Relaxed structures: La2Sb

Biaxial strain was applied to La2Sb in the (001) plane. Positive strain is tensile. The atoms and the rest of the lattice relaxed, so that the only stress is the imposed one.

La2Sb (I4/mmm), -2% biaxial strain in the (001) plane, relaxed in PBE (VASP):
{"group": "I4/mmm", "cell": {"a": 4.56, "c": 18.464}, "sites": [["La", "4c", 0, 0.5, 0], ["La", "4e", 0, 0, 0.3192], ["Sb", "4e", 0, 0, 0.1373]]}

La2Sb (I4/mmm), -1% biaxial strain in the (001) plane, relaxed in PBE (VASP):
{"group": "I4/mmm", "cell": {"a": 4.607, "c": 18.35}, "sites": [["La", "4c", 0, 0.5, 0], ["La", "4e", 0, 0, 0.3201], ["Sb", "4e", 0, 0, 0.1376]]}

La2Sb (I4/mmm), +1% biaxial strain in the (001) plane, relaxed in PBE (VASP):
{"group": "I4/mmm", "cell": {"a": 4.7, "c": 18.118}, "sites": [["La", "4c", 0, 0.5, 0], ["La", "4e", 0, 0, 0.3216], ["Sb", "4e", 0, 0, 0.1378]]}

La2Sb (I4/mmm), +2% biaxial strain in the (001) plane, relaxed in PBE (VASP):
{"group": "I4/mmm", "cell": {"a": 4.746, "c": 17.997}, "sites": [["La", "4c", 0, 0.5, 0], ["La", "4e", 0, 0, 0.3223], ["Sb", "4e", 0, 0, 0.1378]]}

La2Sb (I4/mmm), +2% biaxial strain in the (001) plane, other dimensions held, relaxed in PBE (VASP):
{"group": "I4/mmm", "cell": {"a": 4.746, "c": 18.235}, "sites": [["La", "4c", 0, 0.5, 0], ["La", "4e", 0, 0, 0.3218], ["Sb", "4e", 0, 0, 0.1377]]}
